Relaxed structures: AgCu4

The amount of Co in AgCu4 was varied, by putting it in place of one Cu atom (site 3 of 4) in cells of 20 and 10 atoms. In each cell the atoms and the lattice relaxed.

AgCu4 (P4/nmm), relaxed in PBEsol:
{"group": "P4/nmm", "origin": 2, "cell": {"a": 2.697, "c": 17.089}, "sites": [["Ag", "2c", 0.25, 0.25, 0.5646], ["Cu", "2c", 0.25, 0.25, 0.1386], ["Cu", "2c", 0.25, 0.25, 0.3236], ["Cu", "2c", 0.25, 0.25, 0.769], ["Cu", "2c", 0.25, 0.25, 0.9538]]}

AgCu4 (P4/nmm), relaxed in r2SCAN:
{"group": "P4/nmm", "origin": 2, "cell": {"a": 2.723, "c": 17.065}, "sites": [["Ag", "2c", 0.25, 0.25, 0.5658], ["Cu", "2c", 0.25, 0.25, 0.1376], ["Cu", "2c", 0.25, 0.25, 0.3213], ["Cu", "2c", 0.25, 0.25, 0.7706], ["Cu", "2c", 0.25, 0.25, 0.9541]]}

AgCu4 (P4/nmm), relaxed in HSE06:
{"group": "P4/nmm", "origin": 2, "cell": {"a": 2.736, "c": 17.601}, "sites": [["Ag", "2c", 0.25, 0.25, 0.5638], ["Cu", "2c", 0.25, 0.25, 0.1393], ["Cu", "2c", 0.25, 0.25, 0.3252], ["Cu", "2c", 0.25, 0.25, 0.7679], ["Cu", "2c", 0.25, 0.25, 0.9536]]}

Co substituting for Cu (site 3 of 4) in AgCu4 (P4/nmm), 6.25% Co, spin-polarized, relaxed in PBEsol:
20
Lattice="-2.6978 2.6978 0 -2.6978 -2.6978 0 2.6978 0 17.0177" pbc="T T T"
Cu -4.047 0 0.774
Cu -1.349 0 0.782
Cu -2.698 -1.349 2.361
Cu -2.698 1.349 2.361
Cu -4.047 0 3.939
Cu -1.349 0 3.945
Cu -2.698 -1.349 5.524
Cu -2.698 1.349 5.524
Ag -4.047 0 7.426
Ag -1.349 0 7.43
Ag 0 -1.349 9.622
Ag 0 1.349 9.622
Cu -1.349 0 11.499
Co 1.349 0 11.537
Cu 0 -1.349 13.06
Cu 0 1.349 13.06
Cu -1.349 0 14.638
Cu 1.349 0 14.635
Cu 0 -1.349 16.217
Cu 0 1.349 16.217

Co substituting for Cu (site 3 of 4) in AgCu4 (P4/nmm), 6.25% Co, spin-polarized, relaxed in r2SCAN:
20
Lattice="-2.7106 2.7106 0 -2.7106 -2.7106 0 2.7106 0 17.2427" pbc="T T T"
Cu -4.066 0 0.796
Cu -1.355 0 0.802
Cu -2.711 -1.355 2.384
Cu -2.711 1.355 2.384
Cu -4.066 0 3.964
Cu -1.355 0 3.967
Cu -2.711 -1.355 5.548
Cu -2.711 1.355 5.548
Ag -4.066 0 7.485
Ag -1.355 0 7.482
Ag 0 -1.355 9.727
Ag 0 1.355 9.727
Cu -1.355 0 11.682
Co 1.355 0 11.68
Cu 0 -1.355 13.289
Cu 0 1.355 13.289
Cu -1.355 0 14.877
Cu 1.355 0 14.877
Cu 0 -1.355 16.46
Cu 0 1.355 16.46

Co substituting for Cu (site 3 of 4) in AgCu4 (P4/nmm), 12.5% Co, spin-polarized, relaxed in PBEsol:
10
Lattice="2.6379 0 0 0 2.6379 0 0 0 17.7483" pbc="T T T"
Cu 1.319 0 0.822
Cu 0 1.319 2.475
Cu 1.319 0 4.128
Cu 0 1.319 5.783
Ag 1.319 0 7.752
Ag 0 1.319 10.01
Co 1.319 0 11.983
Cu 0 1.319 13.608
Cu 1.319 0 15.264
Cu 0 1.319 16.916

Co substituting for Cu (site 3 of 4) in AgCu4 (P4/nmm), 12.5% Co, spin-polarized, relaxed in r2SCAN:
10
Lattice="2.6502 0 0 0 2.6502 0 0 0 17.9893" pbc="T T T"
Cu 1.325 0 0.839
Cu 0 1.325 2.495
Cu 1.325 0 4.152
Cu 0 1.325 5.812
Ag 1.325 0 7.812
Ag 0 1.325 10.124
Co 1.325 0 12.166
Cu 0 1.325 13.857
Cu 1.325 0 15.519
Cu 0 1.325 17.17

Co substituting for Cu (site 3 of 4) in AgCu4 (P4/nmm), 12.5% Co, spin-polarized, relaxed in HSE06 (doubtful):
10
Lattice="2.6899 0 0 0 2.6899 0 0 0 18.3335" pbc="T T T"
Cu 1.345 0 0.873
Cu 0 1.345 2.558
Cu 1.345 0 4.244
Cu 0 1.345 5.934
Ag 1.345 0 7.943
Ag 0 1.345 10.259
Co 1.345 0 12.352
Cu 0 1.345 14.146
Cu 1.345 0 15.842
Cu 0 1.345 17.516
